Crystal record: HgTlInSnI4 (Cm)

This crystal was modelled from HgTl2SnI4 (C2/m) by replacing 50% of the Tl by In in an ordered pattern.

Structure relaxed by r2SCAN in our DFT code. Relaxed separately: the hybrid HSE06 (VASP), PBEsol (our DFT code) and r2SCAN+SOC (our DFT code).

Computing times, on virtual CPUs of a shared AMD EPYC server
Method | k-points | One run
r2SCAN (our DFT code) | 5×5×3 | 98 s on 1 CPU
PBEsol (our DFT code) | 5×5×3 | 58 s on 1 CPU
OFR2 (VASP) | 5×5×3 | not given
r2SCAN+SOC (our DFT code) | 5×5×3 | 3.8 min on 2 CPUs
RS-DDH (our DFT code) | 3×3×2 | 82 s on 1 CPU
HSE06 (VASP) | 3×3×2 | not given
One run is the wall time to compute the 8-atom cell from scratch, at fixed geometry with those k-points, plus any analysis of its bands, orbitals and charges, which differs between methods. One run of RS-DDH (our DFT code) leaves out the run for its permittivity. Semilocal runs correct the energies, forces and stresses of HSE06 (VASP) for a coarse k-mesh, and a single run's time leaves them out.

The formation energy's elemental references include the I2 molecule. The HSE06 k-mesh is coarse, which can put its gap about 0.05 eV off.

Monoclinic, Cm (No. 8), with a = 14.435 Å, b = 4.693 Å, c = 10.089 Å, β = 113.1°
Sn 2a (0.4993, 0, 0.4982)
I 2a (0.1262, 0, 0.4328), 2a (0.8772, 0, 0.5688), 2a (0.3487, 0, 0.1760), 2a (0.6583, 0, 0.8258)
Hg 2a (0.9931, 0, 0.9903)
In 2a (0.3133, 0, 0.8091)
Tl 2a (0.6840, 0, 0.1991)

Sn has 6 I at 3.12 to 3.20 Å.

Band gap (eV): r2SCAN gives 1.63, HSE06 gives 2.14, PBEsol gives 0.99, r2SCAN+SOC gives 1.40
Formation energy (eV/atom): r2SCAN gives −0.627, HSE06 gives −0.563, PBEsol gives −0.574, r2SCAN+SOC gives −0.590
Volume per atom (Å³): r2SCAN gives 39.29, HSE06 gives 40.95, PBEsol gives 36.07, r2SCAN+SOC gives 38.95
Bulk modulus (GPa): PBEsol gives 18
Harmonic-mean electron mass (m_e): r2SCAN gives 0.322, HSE06 gives 0.324, PBEsol gives 0.259, r2SCAN+SOC gives 0.321
Harmonic-mean hole mass (m_e): PBEsol gives 0.28
Mean electronic permittivity: r2SCAN gives 7.11
Shear modulus (GPa): PBEsol gives 8
Debye temperature from elasticity (K): PBEsol gives 108

In r2SCAN the gap is indirect. BLYP in the program VASP disagrees on the volume per atom, giving 51.20 Å³.

At 0 K, r2SCAN finds a vibration that is very soft or unstable.